Relaxed structures: Y4Au2InGa

In Y4Au2InGa, a fraction x of the In atoms was replaced by Mg. Every composition used one cell of 16 atoms with 2 of these sites, and the atoms and the lattice relaxed.

Y4Au2InGa (C2/m), relaxed in PBEsol (VASP):
{"group": "C2/m", "cell": {"a": 8.81, "b": 5.083, "c": 8.809, "beta": 109.42}, "sites": [["Au", "4i", 0.242, 0.5, 0.2284], ["Ga", "2d", 0, 0.5, 0.5], ["In", "2a", 0, 0, 0], ["Y", "4i", 0.1207, 0.5, 0.8615], ["Y", "4i", 0.1288, 0, 0.3867]]}

Y4Au2MgGa (C2/m), relaxed in PBEsol (VASP):
{"group": "C2/m", "cell": {"a": 8.7, "b": 5.056, "c": 8.975, "beta": 109.42}, "sites": [["Au", "4i", 0.2407, 0.5, 0.2069], ["Ga", "2d", 0, 0.5, 0.5], ["Mg", "2a", 0, 0, 0], ["Y", "4i", 0.1168, 0.5, 0.856], ["Y", "4i", 0.1286, 0, 0.387]]}
